Relaxed structures: Au

In pure Au, a fraction x of the Au atoms was replaced by W. Every composition used one cell of 4 atoms, and the atoms and the lattice relaxed.

Au (Im-3m), relaxed in RPBE (GPAW):
{"group": "Im-3m", "cell": {"a": 3.348}, "sites": [["Au", "2a", 0, 0, 0]]}

WAu3 (Fm-3m), unstable to distortion according to a learned potential, relaxed in PBE (Quantum ESPRESSO):
{"group": "Fm-3m", "cell": {"a": 6.518}, "sites": [["Au", "4b", 0, 0, 0.5], ["Au", "8c", 0.25, 0.25, 0.25], ["W", "4a", 0, 0, 0]]}

WAu3 (Fm-3m), unstable to distortion according to a learned potential, relaxed in RPBE (GPAW):
{"group": "Fm-3m", "cell": {"a": 6.577}, "sites": [["Au", "4b", 0, 0, 0.5], ["Au", "8c", 0.25, 0.25, 0.25], ["W", "4a", 0, 0, 0]]}

WAu3 (Fm-3m), unstable to distortion according to a learned potential, relaxed in AM05 (SIESTA):
{"group": "Fm-3m", "cell": {"a": 6.419}, "sites": [["Au", "4b", 0, 0, 0.5], ["Au", "8c", 0.25, 0.25, 0.25], ["W", "4a", 0, 0, 0]]}

WAu (Pm-3m), relaxed in RPBE (GPAW):
{"group": "Pm-3m", "cell": {"a": 3.253}, "sites": [["Au", "1b", 0.5, 0.5, 0.5], ["W", "1a", 0, 0, 0]]}

WAu (Pm-3m), relaxed in AM05 (SIESTA):
{"group": "Pm-3m", "cell": {"a": 3.188}, "sites": [["Au", "1b", 0.5, 0.5, 0.5], ["W", "1a", 0, 0, 0]]}

W3Au (Fm-3m), unstable to distortion according to a learned potential, relaxed in PBE (Quantum ESPRESSO):
{"group": "Fm-3m", "cell": {"a": 6.424}, "sites": [["Au", "4a", 0, 0, 0], ["W", "4b", 0, 0, 0.5], ["W", "8c", 0.25, 0.25, 0.25]]}

W3Au (Fm-3m), unstable to distortion according to a learned potential, relaxed in RPBE (GPAW):
{"group": "Fm-3m", "cell": {"a": 6.458}, "sites": [["Au", "4a", 0, 0, 0], ["W", "4b", 0, 0, 0.5], ["W", "8c", 0.25, 0.25, 0.25]]}

W3Au (Fm-3m), unstable to distortion according to a learned potential, relaxed in AM05 (SIESTA):
{"group": "Fm-3m", "cell": {"a": 6.354}, "sites": [["Au", "4a", 0, 0, 0], ["W", "4b", 0, 0, 0.5], ["W", "8c", 0.25, 0.25, 0.25]]}
